Computed properties of Cu2GaBO4 (I-4)

This crystal was derived from Ag2GaBO4 (I-4) by replacing Ag by Cu.

Our DFT code relaxed the cell in r2SCAN, with our DFT code's soft PAW datasets, plane waves to 500 eV, Gaussian smearing of 0.1 eV. That geometry also served for RPA@r2SCAN (VASP) and TASK (VASP). A copy was also relaxed with the machine-learned potential SevenNet-0.

Computing times, on virtual CPUs of a shared AMD EPYC server
Method | k-points | One run
r2SCAN (our DFT code) | 10×10×10 | 1.7 min on 1 CPU
TASK (VASP) | 10×10×10 | not given
HSE06 (our DFT code) | 10×10×10 | 70 s on 8 CPUs
RPA@r2SCAN (VASP) | n/a | not given
SevenNet-0 | n/a | under 1 s on 1 CPU
One run is the wall time to compute the 8-atom cell from scratch, at fixed geometry with those k-points, plus any analysis of its bands, orbitals and charges, which differs between methods. The RPA's time for a cell covers about twenty starts of its program, on the primitive cell and several k-meshes, which count as one run.

The RPA's numerical error is about 5 meV per atom in a crystal with a clear gap and 15 in one without, or at times three times that, so it doesn't resolve smaller differences. TASK is a meta-GGA for band gaps, whose exchange depends strongly on the kinetic energy density, with LDA correlation. The density of states is a broadened average over interpolated bands, and can be 20% or more from the value at the Fermi level itself.

The crystal is tetragonal (I-4). Its primitive cell in POSCAR format:
Cu2GaBO4
1.0
-2.2267 -2.2267 3.9317
2.2267 2.2267 3.9317
-2.2267 2.2267 -3.9317
B O Ga Cu
1 4 1 2
Direct
0.75 0.25 0.5
0.4724 0.9284 0.1168
0.0716 0.1884 0.544
0.8116 0.3556 0.8832
0.6444 0.5276 0.456
0.5 0.5 0
0 0 0
0.25 0.75 0.5

Property | Method and value
Band gap (eV) | r2SCAN gives 0.00, TASK gives 0.35
Formation energy (eV/atom) | r2SCAN gives −1.487, RPA@r2SCAN gives −1.570, SevenNet-0 gives −1.354
Volume per atom (Å³) | r2SCAN gives 9.75, SevenNet-0 gives 10.11
Density of states within 0.4 eV of E_F (states/eV per atom) | r2SCAN gives 0.62

It has no band gap in r2SCAN, and the states at the Fermi level are mainly Cu d.

At 0 K, r2SCAN finds it unstable, with imaginary vibration at the zone centre (down to 36i cm⁻¹).